Relaxed structures: Ga2CrTeO8

Biaxial strain was applied to Ga2CrTeO8 in the (001) plane. Positive strain is tensile. Indices refer to the conventional cell of the ordered crystal (Cmmm). The atoms and the rest of the lattice relaxed, so that the only stress is the imposed one.

Ga2CrTeO8 (Cmmm), spin-polarized, relaxed in TM (VASP):
{"group": "Cmmm", "cell": {"a": 6.299, "b": 6.542, "c": 6.026}, "sites": [["Cr", "2b", 0, 0.5, 0], ["Ga", "4k", 0, 0, 0.243], ["O", "4g", 0.2048, 0, 0], ["O", "4h", 0.1951, 0, 0.5], ["O", "8n", 0, 0.3093, 0.2519], ["Te", "2c", 0, 0.5, 0.5]]}

Ga2CrTeO8 (Cmmm), -2.4% biaxial strain in the (001) plane, spin-polarized, relaxed in r2SCAN (VASP):
{"group": "Cmmm", "cell": {"a": 6.133, "b": 6.368, "c": 6.084}, "sites": [["Cr", "2b", 0, 0.5, 0], ["Ga", "4k", 0, 0, 0.2429], ["O", "4g", 0.2035, 0, 0], ["O", "4h", 0.1942, 0, 0.5], ["O", "8n", 0, 0.3081, 0.2538], ["Te", "2c", 0, 0.5, 0.5]]}

Ga2CrTeO8 (Cmmm), -2.4% biaxial strain in the (001) plane, spin-polarized, relaxed in PBEsol (VASP):
{"group": "Cmmm", "cell": {"a": 6.135, "b": 6.386, "c": 6.09}, "sites": [["Cr", "2b", 0, 0.5, 0], ["Ga", "4k", 0, 0, 0.241], ["O", "4g", 0.2045, 0, 0], ["O", "4h", 0.1916, 0, 0.5], ["O", "8n", 0, 0.3085, 0.2498], ["Te", "2c", 0, 0.5, 0.5]]}

Ga2CrTeO8 (Cmmm), -2.4% biaxial strain in the (001) plane, spin-polarized, relaxed in TM (VASP):
{"group": "Cmmm", "cell": {"a": 6.148, "b": 6.386, "c": 6.127}, "sites": [["Cr", "2b", 0, 0.5, 0], ["Ga", "4k", 0, 0, 0.2422], ["O", "4g", 0.2038, 0, 0], ["O", "4h", 0.193, 0, 0.5], ["O", "8n", 0, 0.3084, 0.2523], ["Te", "2c", 0, 0.5, 0.5]]}

Ga2CrTeO8 (Cmmm), -1.2% biaxial strain in the (001) plane, spin-polarized, relaxed in r2SCAN (VASP):
{"group": "Cmmm", "cell": {"a": 6.208, "b": 6.446, "c": 6.034}, "sites": [["Cr", "2b", 0, 0.5, 0], ["Ga", "4k", 0, 0, 0.2435], ["O", "4g", 0.2041, 0, 0], ["O", "4h", 0.1953, 0, 0.5], ["O", "8n", 0, 0.3085, 0.2536], ["Te", "2c", 0, 0.5, 0.5]]}

Ga2CrTeO8 (Cmmm), -1.2% biaxial strain in the (001) plane, spin-polarized, relaxed in PBEsol (VASP):
{"group": "Cmmm", "cell": {"a": 6.21, "b": 6.464, "c": 6.039}, "sites": [["Cr", "2b", 0, 0.5, 0], ["Ga", "4k", 0, 0, 0.2414], ["O", "4g", 0.2049, 0, 0], ["O", "4h", 0.1926, 0, 0.5], ["O", "8n", 0, 0.309, 0.2496], ["Te", "2c", 0, 0.5, 0.5]]}

Ga2CrTeO8 (Cmmm), -1.2% biaxial strain in the (001) plane, spin-polarized, relaxed in TM (VASP):
{"group": "Cmmm", "cell": {"a": 6.224, "b": 6.464, "c": 6.074}, "sites": [["Cr", "2b", 0, 0.5, 0], ["Ga", "4k", 0, 0, 0.2424], ["O", "4g", 0.2044, 0, 0], ["O", "4h", 0.1941, 0, 0.5], ["O", "8n", 0, 0.3087, 0.2521], ["Te", "2c", 0, 0.5, 0.5]]}

Ga2CrTeO8 (Cmmm), +1.2% biaxial strain in the (001) plane, spin-polarized, relaxed in r2SCAN (VASP):
{"group": "Cmmm", "cell": {"a": 6.359, "b": 6.603, "c": 5.948}, "sites": [["Cr", "2b", 0, 0.5, 0], ["Ga", "4k", 0, 0, 0.2442], ["O", "4g", 0.2045, 0, 0], ["O", "4h", 0.1968, 0, 0.5], ["O", "8n", 0, 0.3099, 0.2532], ["Te", "2c", 0, 0.5, 0.5]]}

Ga2CrTeO8 (Cmmm), +1.2% biaxial strain in the (001) plane, spin-polarized, relaxed in PBEsol (VASP):
{"group": "Cmmm", "cell": {"a": 6.361, "b": 6.621, "c": 5.949}, "sites": [["Cr", "2b", 0, 0.5, 0], ["Ga", "4k", 0, 0, 0.2422], ["O", "4g", 0.2052, 0, 0], ["O", "4h", 0.1942, 0, 0.5], ["O", "8n", 0, 0.3105, 0.2489], ["Te", "2c", 0, 0.5, 0.5]]}

Ga2CrTeO8 (Cmmm), +1.2% biaxial strain in the (001) plane, spin-polarized, relaxed in TM (VASP):
{"group": "Cmmm", "cell": {"a": 6.375, "b": 6.621, "c": 5.98}, "sites": [["Cr", "2b", 0, 0.5, 0], ["Ga", "4k", 0, 0, 0.2432], ["O", "4g", 0.2051, 0, 0], ["O", "4h", 0.1958, 0, 0.5], ["O", "8n", 0, 0.31, 0.2516], ["Te", "2c", 0, 0.5, 0.5]]}

Ga2CrTeO8 (Cmmm), +2.4% biaxial strain in the (001) plane, spin-polarized, relaxed in r2SCAN (VASP):
{"group": "Cmmm", "cell": {"a": 6.435, "b": 6.681, "c": 5.91}, "sites": [["Cr", "2b", 0, 0.5, 0], ["Ga", "4k", 0, 0, 0.2445], ["O", "4g", 0.2044, 0, 0], ["O", "4h", 0.1973, 0, 0.5], ["O", "8n", 0, 0.311, 0.253], ["Te", "2c", 0, 0.5, 0.5]]}

Ga2CrTeO8 (Cmmm), +2.4% biaxial strain in the (001) plane, spin-polarized, relaxed in PBEsol (VASP):
{"group": "Cmmm", "cell": {"a": 6.437, "b": 6.7, "c": 5.911}, "sites": [["Cr", "2b", 0, 0.5, 0], ["Ga", "4k", 0, 0, 0.2425], ["O", "4g", 0.205, 0, 0], ["O", "4h", 0.1947, 0, 0.5], ["O", "8n", 0, 0.3116, 0.2485], ["Te", "2c", 0, 0.5, 0.5]]}

Ga2CrTeO8 (Cmmm), +2.4% biaxial strain in the (001) plane, other dimensions held, spin-polarized, relaxed in r2SCAN (VASP):
{"group": "Cmmm", "cell": {"a": 6.435, "b": 6.681, "c": 5.989}, "sites": [["Cr", "2b", 0, 0.5, 0], ["Ga", "4k", 0, 0, 0.2445], ["O", "4g", 0.2041, 0, 0], ["O", "4h", 0.1969, 0, 0.5], ["O", "8n", 0, 0.3116, 0.2535], ["Te", "2c", 0, 0.5, 0.5]]}

Ga2CrTeO8 (Cmmm), +2.4% biaxial strain in the (001) plane, other dimensions held, spin-polarized, relaxed in PBEsol (VASP):
{"group": "Cmmm", "cell": {"a": 6.437, "b": 6.7, "c": 5.992}, "sites": [["Cr", "2b", 0, 0.5, 0], ["Ga", "4k", 0, 0, 0.2423], ["O", "4g", 0.2046, 0, 0], ["O", "4h", 0.1942, 0, 0.5], ["O", "8n", 0, 0.3123, 0.249], ["Te", "2c", 0, 0.5, 0.5]]}

Ga2CrTeO8 (Cmmm), +2.4% biaxial strain in the (001) plane, other dimensions held, spin-polarized, relaxed in TM (VASP):
{"group": "Cmmm", "cell": {"a": 6.451, "b": 6.7, "c": 6.025}, "sites": [["Cr", "2b", 0, 0.5, 0], ["Ga", "4k", 0, 0, 0.2432], ["O", "4g", 0.2047, 0, 0], ["O", "4h", 0.1959, 0, 0.5], ["O", "8n", 0, 0.3117, 0.2518], ["Te", "2c", 0, 0.5, 0.5]]}
